Relaxed structures: TiWRuCu

In TiWRuCu, every Cu atom was replaced by Ni, Ag or Pt. Each began in the structure of TiWRuCu, and the atoms and the lattice relaxed within its symmetry.

TiWRuCu (P4mm), relaxed in PBE (VASP):
{"group": "P4mm", "cell": {"a": 3.143, "c": 5.917}, "sites": [["Cu", "1a", 0, 0, 0.8703], ["Ru", "1b", 0.5, 0.5, 0.1236], ["Ti", "1b", 0.5, 0.5, 0.6456], ["W", "1a", 0, 0, 0.3605]]}

TiWRuCu (P4mm), relaxed in PBEsol (Quantum ESPRESSO):
{"group": "P4mm", "cell": {"a": 3.11, "c": 5.823}, "sites": [["Cu", "1a", 0, 0, 0.8699], ["Ru", "1b", 0.5, 0.5, 0.1219], ["Ti", "1b", 0.5, 0.5, 0.6472], ["W", "1a", 0, 0, 0.361]]}

TiWRuPt (P4mm), relaxed in PBEsol (Quantum ESPRESSO):
{"group": "P4mm", "cell": {"a": 3.202, "c": 5.877}, "sites": [["Pt", "1a", 0, 0, 0.8528], ["Ru", "1b", 0.5, 0.5, 0.1493], ["Ti", "1b", 0.5, 0.5, 0.6419], ["W", "1a", 0, 0, 0.356]]}

TiWRuPt (P4mm), relaxed in r2SCAN (VASP):
{"group": "P4mm", "cell": {"a": 3.206, "c": 5.967}, "sites": [["Pt", "1a", 0, 0, 0.8507], ["Ru", "1b", 0.5, 0.5, 0.1534], ["Ti", "1b", 0.5, 0.5, 0.6411], ["W", "1a", 0, 0, 0.3548]]}

TiWRuAg (P4mm), held on the lattice of TiWRuCu, relaxed in PBE (VASP):
{"group": "P4mm", "cell": {"a": 3.143, "c": 5.917}, "sites": [["Ag", "1a", 0, 0, 0.8684], ["Ru", "1b", 0.5, 0.5, 0.1425], ["Ti", "1b", 0.5, 0.5, 0.626], ["W", "1a", 0, 0, 0.363]]}
